Relaxed structures: MoCr3

In MoCr3, every Cr atom was replaced by Mn, Fe or W. Each began in the structure of MoCr3, and the atoms and the lattice relaxed within its symmetry.

MoW3 (Cmcm), relaxed in PBEsol (VASP):
{"group": "Cmcm", "cell": {"a": 6.306, "b": 8.912, "c": 4.451}, "sites": [["Mo", "4c", 0, 0.1253, 0.75], ["W", "4c", 0, 0.3754, 0.25], ["W", "8g", 0.2494, 0.125, 0.25]]}

MoW3 (Cmcm), held on the lattice of MoCr3, relaxed in PBEsol (VASP):
{"group": "Cmcm", "cell": {"a": 5.81, "b": 8.238, "c": 4.099}, "sites": [["Mo", "4c", 0, 0.1254, 0.75], ["W", "4c", 0, 0.3755, 0.25], ["W", "8g", 0.2485, 0.125, 0.25]]}
